Relaxed structures: ScNbO4

In ScNbO4, one Nb atom in 4 was replaced by Mo, Hf or Ta. All runs used one cell of 24 atoms, in which the atoms and the lattice relaxed.

Mo substituting for Nb in ScNbO4 (P2/c), 1 in 4, spin-polarized, relaxed in r2SCAN:
24
Lattice="-4.7103 0.0035 -5.0685 4.9251 0.0188 -5.1232 4.8087 -5.6617 -0.0151" pbc="T T T"
Nb 2.572 -3.864 -8.915
Sc 0.166 -1.014 -8.916
O 3.85 -4.98 -8.128
O 3.607 -2.205 -7.987
O 1.483 -3.412 -7.352
O 1.275 -0.615 -7.179
Sc 4.975 -4.576 -6.406
Nb 2.527 -1.771 -6.387
O -1.029 -0.681 -5.618
O 3.778 -0.62 -5.591
O -1.277 -3.432 -5.406
O 3.565 -3.431 -5.441
O 1.427 -2.231 -4.821
O 6.23 -2.228 -4.842
O 6.031 -5.021 -4.652
O 1.228 -4.997 -4.595
Nb 2.51 -3.84 -3.823
Sc 0.132 -1.044 -3.756
O 3.757 -5.02 -3.048
O 3.484 -2.192 -2.921
O 1.407 -3.403 -2.232
O 1.181 -0.654 -2.045
Sc 4.865 -4.65 -1.28
Mo 2.472 -1.828 -1.217

Mo substituting for Nb in ScNbO4 (P2/c), 1 in 4, spin-polarized, relaxed in PBEsol:
24
Lattice="-4.6931 0.002 -5.0431 4.9135 0.016 -5.1034 4.7951 -5.6386 -0.0203" pbc="T T T"
Nb 2.572 -3.851 -8.879
Sc 0.173 -1.016 -8.878
O 3.848 -4.97 -8.096
O 3.603 -2.202 -7.957
O 1.482 -3.398 -7.319
O 1.273 -0.612 -7.149
Sc 4.962 -4.565 -6.381
Nb 2.525 -1.769 -6.362
O -1.019 -0.671 -5.592
O 3.774 -0.616 -5.568
O -1.267 -3.413 -5.382
O 3.562 -3.414 -5.42
O 1.427 -2.226 -4.797
O 6.219 -2.22 -4.824
O 1.221 -4.983 -4.577
O 6.012 -5.007 -4.638
Nb 2.501 -3.825 -3.813
Sc 0.13 -1.039 -3.745
O 3.752 -5.005 -3.04
O 3.477 -2.189 -2.902
O 1.406 -3.388 -2.222
O 1.175 -0.65 -2.03
Sc 4.847 -4.628 -1.282
Mo 2.463 -1.825 -1.221

Hf substituting for Nb in ScNbO4 (P2/c), 1 in 4, spin-polarized, relaxed in r2SCAN:
24
Lattice="-4.7597 0 -5.1328 4.9307 0 -5.1454 4.8452 -5.7014 -0.0063" pbc="T T T"
Nb 2.589 -3.89 -8.998
Sc 0.15 -1.024 -8.993
O 3.839 -5.043 -8.176
O 3.601 -2.23 -8.036
O 1.5 -3.464 -7.353
O 1.267 -0.665 -7.23
Sc 4.947 -4.698 -6.414
Nb 2.529 -1.808 -6.427
O 3.792 -0.665 -5.624
O -0.975 -0.6 -5.589
O 3.559 -3.464 -5.501
O -1.263 -3.477 -5.43
O 1.458 -2.23 -4.818
O 1.22 -5.043 -4.678
O 6.092 -5.033 -4.662
O 6.263 -2.266 -4.741
Nb 2.47 -3.89 -3.857
Sc 0.064 -1.013 -3.854
O 3.727 -5.033 -3.059
O 3.556 -2.266 -2.981
O 1.391 -3.477 -2.278
O 1.103 -0.6 -2.12
Sc 4.872 -4.698 -1.307
Hf 2.444 -1.839 -1.288

Hf substituting for Nb in ScNbO4 (P2/c), 1 in 4, spin-polarized, relaxed in PBEsol:
24
Lattice="-4.7553 0 -5.1109 4.9212 0 -5.1189 4.8382 -5.6706 -0.004" pbc="T T T"
Nb 2.576 -3.869 -8.953
Sc 0.145 -1.02 -8.951
O 3.829 -5.022 -8.132
O 3.594 -2.223 -7.997
O 1.494 -3.44 -7.319
O 1.259 -0.656 -7.201
Sc 4.933 -4.67 -6.38
Nb 2.523 -1.798 -6.396
O 3.786 -0.656 -5.59
O -0.971 -0.593 -5.56
O 3.552 -3.44 -5.472
O -1.262 -3.457 -5.406
O 1.451 -2.223 -4.794
O 1.216 -5.022 -4.659
O 6.253 -2.258 -4.712
O 6.076 -5.013 -4.642
Nb 2.47 -3.869 -3.838
Sc 0.062 -1.011 -3.836
O 3.725 -5.013 -3.039
O 3.548 -2.258 -2.968
O 1.386 -3.457 -2.266
O 1.095 -0.593 -2.113
Sc 4.868 -4.67 -1.301
Hf 2.44 -1.819 -1.281

Ta substituting for Nb in ScNbO4 (P2/c), 1 in 4, relaxed in r2SCAN:
24
Lattice="-4.7262 0 -5.085 4.9085 0 -5.1091 4.8173 -5.6886 -0.0121" pbc="T T T"
Nb 2.563 -3.885 -8.92
Sc 0.16 -1.036 -8.92
O 3.828 -5.031 -8.134
O 3.603 -2.238 -7.97
O 1.486 -3.45 -7.331
O 1.267 -0.649 -7.176
Sc 4.925 -4.665 -6.382
Nb 2.523 -1.798 -6.377
O -1.037 -0.653 -5.572
O 3.778 -0.649 -5.578
O -1.266 -3.445 -5.42
O 3.559 -3.45 -5.424
O 1.442 -2.238 -4.785
O 6.257 -2.234 -4.789
O 1.217 -5.031 -4.621
O 6.036 -5.034 -4.639
Nb 2.482 -3.885 -3.835
Sc 0.068 -1.032 -3.823
O 3.735 -5.034 -3.031
O 3.514 -2.234 -2.881
O 1.403 -3.445 -2.226
O 1.174 -0.653 -2.074
Sc 4.847 -4.665 -1.288
Ta 2.431 -1.829 -1.28

Ta substituting for Nb in ScNbO4 (P2/c), 1 in 4, relaxed in PBEsol:
24
Lattice="-4.7131 0 -5.0646 4.8962 0 -5.0898 4.8047 -5.6665 -0.0126" pbc="T T T"
Nb 2.558 -3.868 -8.884
Sc 0.16 -1.03 -8.885
O 3.822 -5.016 -8.101
O 3.595 -2.23 -7.943
O 1.483 -3.435 -7.298
O 1.261 -0.644 -7.149
Sc 4.914 -4.648 -6.357
Nb 2.517 -1.794 -6.353
O 3.772 -0.644 -5.556
O -1.028 -0.645 -5.548
O -1.261 -3.432 -5.4
O 3.55 -3.435 -5.408
O 1.439 -2.23 -4.762
O 6.24 -2.228 -4.766
O 1.211 -5.016 -4.605
O 6.017 -5.018 -4.622
Nb 2.476 -3.868 -3.822
Sc 0.069 -1.027 -3.808
O 3.729 -5.018 -3.019
O 3.507 -2.228 -2.876
O 1.399 -3.432 -2.216
O 1.166 -0.645 -2.067
Sc 4.833 -4.648 -1.284
Ta 2.425 -1.822 -1.276
